Relaxed structures: Hf4Sn2SiGeO16

A uniaxial stress strained Hf4Sn2SiGeO16 along [100]. Positive strain is tensile. The atoms and the rest of the lattice relaxed, so that the only stress is the imposed one.

Hf4Sn2SiGeO16 (P-4m2), -1% uniaxial strain along [100], relaxed in PBEsol (doubtful: the cells may differ in a second way, such as a distortion that only some of them made, so their differences needn't come from the stated change):
{"group": "Pmm2", "cell": {"a": 6.646, "b": 6.724, "c": 6.486}, "sites": [["Ge", "1a", 0, 0, 0.4994], ["Hf", "1a", 0, 0, 0.997], ["Hf", "1b", 0, 0.5, 0.2417], ["Hf", "1c", 0.5, 0, 0.7642], ["Hf", "1d", 0.5, 0.5, 0.4628], ["O", "2e", 0.1858, 0, 0.6943], ["O", "2e", 0.305, 0, 0.0421], ["O", "2f", 0.1949, 0.5, 0.5223], ["O", "2f", 0.3205, 0.5, 0.1741], ["O", "2g", 0, 0.1865, 0.308], ["O", "2g", 0, 0.3077, 0.9627], ["O", "2h", 0.5, 0.1943, 0.4781], ["O", "2h", 0.5, 0.3116, 0.8376], ["Si", "1d", 0.5, 0.5, 0.9937], ["Sn", "1b", 0, 0.5, 0.7429], ["Sn", "1c", 0.5, 0, 0.26]]}

Hf4Sn2SiGeO16 (P-4m2), -2% uniaxial strain along [100], relaxed in PBEsol (doubtful: the cells may differ in a second way, such as a distortion that only some of them made, so their differences needn't come from the stated change):
{"group": "Pmm2", "cell": {"a": 6.579, "b": 6.731, "c": 6.512}, "sites": [["Ge", "1a", 0, 0, 0.498], ["Hf", "1a", 0, 0, 0.9945], ["Hf", "1b", 0, 0.5, 0.2422], ["Hf", "1c", 0.5, 0, 0.7657], ["Hf", "1d", 0.5, 0.5, 0.4583], ["O", "2e", 0.1861, 0, 0.6941], ["O", "2e", 0.3053, 0, 0.0432], ["O", "2f", 0.1949, 0.5, 0.5225], ["O", "2f", 0.3197, 0.5, 0.173], ["O", "2g", 0, 0.1868, 0.3084], ["O", "2g", 0, 0.3075, 0.9624], ["O", "2h", 0.5, 0.1948, 0.4786], ["O", "2h", 0.5, 0.3108, 0.8391], ["Si", "1d", 0.5, 0.5, 0.9922], ["Sn", "1b", 0, 0.5, 0.744], ["Sn", "1c", 0.5, 0, 0.2623]]}

Hf4Sn2SiGeO16 (P-4m2), -3% uniaxial strain along [100], relaxed in PBEsol (doubtful: the cells may differ in a second way, such as a distortion that only some of them made, so their differences needn't come from the stated change):
{"group": "Pmm2", "cell": {"a": 6.512, "b": 6.739, "c": 6.538}, "sites": [["Ge", "1a", 0, 0, 0.4966], ["Hf", "1a", 0, 0, 0.9916], ["Hf", "1b", 0, 0.5, 0.2429], ["Hf", "1c", 0.5, 0, 0.7672], ["Hf", "1d", 0.5, 0.5, 0.4545], ["O", "2e", 0.1864, 0, 0.6937], ["O", "2e", 0.3055, 0, 0.0443], ["O", "2f", 0.1949, 0.5, 0.5228], ["O", "2f", 0.3189, 0.5, 0.172], ["O", "2g", 0, 0.1871, 0.3089], ["O", "2g", 0, 0.3073, 0.9622], ["O", "2h", 0.5, 0.1954, 0.479], ["O", "2h", 0.5, 0.3102, 0.8404], ["Si", "1d", 0.5, 0.5, 0.9909], ["Sn", "1b", 0, 0.5, 0.7452], ["Sn", "1c", 0.5, 0, 0.2644]]}

Hf4Sn2SiGeO16 (P-4m2), -3% uniaxial strain along [100], other dimensions held, relaxed in PBEsol (doubtful: the cells may differ in a second way, such as a distortion that only some of them made, so their differences needn't come from the stated change):
{"group": "Pmm2", "cell": {"a": 6.512, "b": 6.713, "c": 6.445}, "sites": [["Ge", "1a", 0, 0, 0.4969], ["Hf", "1a", 0, 0, 0.9938], ["Hf", "1b", 0, 0.5, 0.2428], ["Hf", "1c", 0.5, 0, 0.7652], ["Hf", "1d", 0.5, 0.5, 0.4626], ["O", "2e", 0.1865, 0, 0.6939], ["O", "2e", 0.3057, 0, 0.0427], ["O", "2f", 0.1947, 0.5, 0.5232], ["O", "2f", 0.3189, 0.5, 0.1729], ["O", "2g", 0, 0.187, 0.3078], ["O", "2g", 0, 0.3067, 0.9632], ["O", "2h", 0.5, 0.1951, 0.4793], ["O", "2h", 0.5, 0.312, 0.8359], ["Si", "1d", 0.5, 0.5, 0.9916], ["Sn", "1b", 0, 0.5, 0.7459], ["Sn", "1c", 0.5, 0, 0.2634]]}
